Relaxed structures: MgCd

One point defect at a time was put into MgCd: Cd vacancy (site 1 of 3); Cd vacancy (site 3 of 3). The perfect cell has 24 atoms. Its lattice was held, and the atoms relaxed.

A neutral Cd vacancy (site 1 of 3) in MgCd (P3m1), 24-atom cell, relaxed in PBE (VASP):
{"group": "P3m1", "cell": {"a": 6.449, "c": 14.858}, "sites": [["Cd", "1a", 0, 0, 0.6678], ["Cd", "1b", "1/3", "2/3", 0.1632], ["Cd", "3d", 0.0084, 0.5042, 0.6717], ["Cd", "3d", 0.3343, 0.1671, 0.1632], ["Cd", "3d", 0.3347, 0.1674, 0.8359], ["Mg", "1a", 0, 0, 0.3293], ["Mg", "1a", 0, 0, 0.9994], ["Mg", "1b", "1/3", "2/3", 0.5028], ["Mg", "3d", 0.0007, 0.5004, 0.3293], ["Mg", "3d", 0.0047, 0.5023, 0.9971], ["Mg", "3d", 0.3349, 0.1675, 0.5032]]}

A neutral Cd vacancy (site 3 of 3) in MgCd (P3m1), 24-atom cell, relaxed in PBE (VASP):
{"group": "P3m1", "cell": {"a": 6.449, "c": 14.858}, "sites": [["Cd", "1a", 0, 0, 0.8377], ["Cd", "1c", "2/3", "1/3", 0.6671], ["Cd", "3d", 0.0015, 0.5008, 0.8369], ["Cd", "3d", 0.1661, 0.3321, 0.6671], ["Cd", "3d", 0.5001, 0.0003, 0.1644], ["Mg", "1a", 0, 0, 0.5008], ["Mg", "1c", "2/3", "1/3", 0.0004], ["Mg", "1c", "2/3", "1/3", 0.3289], ["Mg", "3d", 0.0008, 0.5004, 0.5017], ["Mg", "3d", 0.1644, 0.3289, 0.0033], ["Mg", "3d", 0.1649, 0.3297, 0.3267]]}
